Relaxed structures: SiGe

One point defect at a time was put into strained SiGe: Si vacancy (next to 3 Ge and 1 Si); Ge vacancy (next to 1 Ge and 3 Si); Ge interstitial. The perfect cell has 32 atoms. Its lattice was held, and the atoms relaxed.

A neutral Si vacancy (next to 3 Ge and 1 Si) in SiGe (Amm2), under +1.5% of biaxial strain in the (10-10) plane, 32-atom cell, relaxed in PBEsol (GPAW):
31
Lattice="-3.9806 0 -6.7449 -3.9806 0 6.7449 3.9806 13.0591 0" pbc="T T T"
Si -1.977 2.12 -3.371
Ge -2.007 4.569 -3.366
Ge -1.929 8.483 -3.416
Si -1.961 10.943 -3.383
Ge -3.981 1.293 -2.258
Ge 0 11.818 -2.265
Si -1.974 5.386 -1.094
Si -1.988 7.762 -1.114
Si -3.981 2.139 0.018
Si 0 2.062 -0.008
Ge 0 4.493 -0.012
Ge -3.981 4.596 0.036
Ge 0 8.578 0.004
Si -3.981 10.965 0.021
Si 0 11.001 -0.003
Ge -3.981 8.505 0.058
Ge -5.968 1.27 1.116
Ge -1.993 1.27 1.116
Ge -1.99 11.808 1.115
Ge 1.99 11.808 1.115
Si 0 5.369 2.234
Si -3.981 7.408 2.243
Si 0 7.747 2.264
Ge -2.052 8.483 3.329
Si -2.003 2.12 3.373
Ge -1.973 4.569 3.378
Si -2.019 10.943 3.362
Ge -3.981 1.225 4.475
Ge 0 11.73 4.472
Si -1.992 7.762 5.631
Si -2.007 5.386 5.651

A neutral Ge vacancy (next to 1 Ge and 3 Si) in SiGe (Amm2), under +1.5% of biaxial strain in the (10-10) plane, 32-atom cell, relaxed in PBEsol (GPAW) (doubtful: the cell, or its vacuum, may be too small for this result):
31
Lattice="-3.9806 0 -6.7449 -3.9806 0 6.7449 3.9806 13.0591 0" pbc="T T T"
Si -1.99 2.112 -3.391
Ge -1.99 4.527 -3.396
Ge -1.99 8.513 -3.327
Si -1.99 10.85 -2.679
Ge 0.089 12.022 -2.313
Ge -4.013 1.448 -2.242
Si -1.99 5.21 -1.1
Si -1.99 7.543 -1.123
Si -3.329 10.828 -0.368
Si -0.652 10.828 -0.368
Ge -3.996 4.476 0.019
Ge 0.016 4.476 0.019
Ge -3.926 8.502 -0.041
Ge -0.054 8.502 -0.041
Si -3.863 2.059 0.088
Si -0.118 2.059 0.088
Ge -1.99 0.842 1.125
Ge -5.971 1.389 1.068
Ge -1.99 11.987 1.243
Si -3.975 5.373 2.258
Si -0.005 5.373 2.258
Si -3.979 7.768 2.253
Si -0.001 7.768 2.253
Si -1.99 2.099 3.221
Ge -1.99 4.529 3.368
Ge -1.99 8.554 3.38
Si -1.99 10.965 3.401
Ge -0.089 12.022 4.432
Ge -3.948 1.448 4.502
Si -1.99 5.332 5.642
Si -1.99 7.735 5.64

A neutral Ge interstitial in SiGe (Amm2), under +1.5% of biaxial strain in the (10-10) plane, 32-atom cell, relaxed in PBEsol (GPAW):
33
Lattice="-3.9806 0 -6.7449 -3.9806 0 6.7449 3.9806 13.0591 0" pbc="T T T"
Si -2.062 2.065 -3.269
Ge -2.004 4.483 -3.287
Ge -1.91 8.409 -3.315
Si -2.132 10.756 -2.896
Ge -4.033 1.224 -2.134
Ge -0.115 11.787 -2.108
Si -1.95 5.224 -1.002
Si -1.907 7.579 -1.048
Ge -3.234 10.679 -0.713
Ge -3.904 8.422 0.009
Si -4.021 2.035 0.132
Ge -3.969 4.459 0.108
Ge 0.01 8.551 0.114
Si -0.059 2.087 0.23
Ge 0.024 4.483 0.161
Si 0.131 10.997 0.19
Ge 2.382 11.715 1.021
Ge -6.011 1.209 1.227
Ge -2.017 11.771 1.184
Ge -2.074 1.188 1.281
Si -3.885 7.711 2.308
Si -3.974 5.316 2.359
Si -0.035 5.32 2.409
Si 0.024 7.696 2.368
Ge 0.265 12.315 2.739
Si -2.066 2.03 3.547
Ge -2.024 4.462 3.515
Ge -1.942 8.553 3.503
Si -2.092 10.986 3.519
Ge -4.118 1.288 4.7
Si -1.014 12.14 5.359
Si -1.989 7.687 5.75
Si -1.984 5.306 5.765
